Relaxed structures: Pt7PdGeSi7

One point defect at a time was put into Pt7PdGeSi7: Si vacancy (site 4 of 7); Pt vacancy (site 1 of 7); Pt vacancy (site 5 of 7). The perfect cell has 32 atoms. Its lattice was held, and the atoms relaxed.

A neutral Si vacancy (site 4 of 7) in Pt7PdGeSi7 (Pm), 32-atom cell, relaxed in PBEsol:
31
Lattice="-5.6007 3.5931 -0.001 5.6007 3.5931 0.001 -0.002 3.5931 -11.9373" pbc="T T T"
Si 3.84 7.145 -11.356
Si -1.76 7.227 -11.357
Pt -0.011 5.39 -10.754
Pt 0.046 8.983 -10.79
Pt -2.787 5.39 -10.128
Pt 2.801 5.39 -10.123
Si 0.912 3.55 -9.388
Si 0.912 7.229 -9.388
Si -1.026 5.39 -8.439
Pt -2.81 7.151 -7.819
Pt 2.791 7.221 -7.818
Pt 0.028 3.649 -7.114
Pt 0.028 7.13 -7.114
Si -3.868 5.39 -6.538
Si 1.787 5.39 -6.548
Si -1.809 3.592 -5.565
Si -1.809 7.187 -5.565
Pd -0.034 1.797 -4.913
Pd -0.008 5.39 -4.823
Pt -2.737 5.39 -4.186
Pt 2.845 5.39 -4.197
Ge 1.032 3.57 -3.504
Ge 1.032 7.209 -3.504
Si -1.035 1.797 -2.488
Si -1.001 5.39 -2.465
Pt -2.78 3.607 -1.773
Pt 2.821 3.579 -1.772
Pt -0.016 3.569 -1.107
Pt -0.016 7.211 -1.107
Si 1.793 5.39 -0.481
Si 1.812 1.797 -0.417

A neutral Pt vacancy (site 1 of 7) in Pt7PdGeSi7 (Pm), 32-atom cell, relaxed in PBEsol:
31
Lattice="-5.6007 3.5931 -0.001 5.6007 3.5931 0.001 -0.002 3.5931 -11.9373" pbc="T T T"
Si -1.793 7.186 -11.374
Si 3.826 7.186 -11.402
Pt 0.005 5.372 -10.753
Pt 0.005 9 -10.753
Pt -2.807 5.398 -10.057
Pt 2.794 5.382 -10.056
Si 0.972 7.186 -9.412
Si 1.14 3.593 -9.345
Si -1.04 5.384 -8.418
Si -1.04 8.988 -8.418
Pt 2.757 7.186 -7.748
Pt 0.035 3.593 -7.175
Pt -0.097 7.186 -7.166
Si 1.84 5.248 -6.524
Si -3.76 5.531 -6.525
Si -2.018 7.186 -5.789
Si -1.815 3.593 -5.451
Pd -0.008 1.791 -4.932
Pd -0.008 5.395 -4.932
Pt 2.87 5.349 -4.125
Pt -2.731 5.43 -4.126
Ge 1.082 7.186 -3.573
Ge 1.003 3.593 -3.507
Si -0.995 1.786 -2.491
Si -0.995 5.4 -2.491
Pt 2.821 3.593 -1.763
Pt -2.797 3.593 -1.729
Pt -0.032 3.593 -1.101
Pt 0.001 7.186 -1.123
Si 1.784 1.804 -0.462
Si 1.784 5.382 -0.462

A neutral Pt vacancy (site 5 of 7) in Pt7PdGeSi7 (Pm), 32-atom cell, relaxed in PBEsol:
31
Lattice="-5.6007 3.5931 -0.001 5.6007 3.5931 0.001 -0.002 3.5931 -11.9373" pbc="T T T"
Si 3.522 7.186 -11.735
Si -1.815 7.186 -11.383
Pt 0.029 5.394 -10.784
Pt 0.029 8.979 -10.784
Pt -2.773 5.36 -10.065
Pt 2.828 5.419 -10.064
Si 1.055 3.593 -9.51
Si 0.998 7.186 -9.448
Si -0.985 5.379 -8.477
Si -0.985 8.993 -8.477
Pt -2.821 7.186 -7.773
Pt 2.798 7.186 -7.8
Pt 0.019 3.593 -7.167
Pt -0.031 7.186 -7.138
Si -3.792 5.38 -6.449
Si 1.809 5.399 -6.448
Si -1.763 3.593 -5.497
Si -1.778 7.186 -5.441
Pd -0.008 1.847 -4.874
Pd -0.008 5.339 -4.874
Pt -2.746 5.366 -4.15
Pt 2.854 5.413 -4.149
Ge 0.978 7.186 -3.472
Ge 1.223 3.593 -3.352
Si -1.061 1.803 -2.428
Si -1.061 5.383 -2.428
Pt -2.83 3.593 -1.724
Pt 0.011 3.593 -1.133
Pt -0.153 7.186 -1.111
Si 1.803 1.919 -0.536
Si 1.803 5.267 -0.536
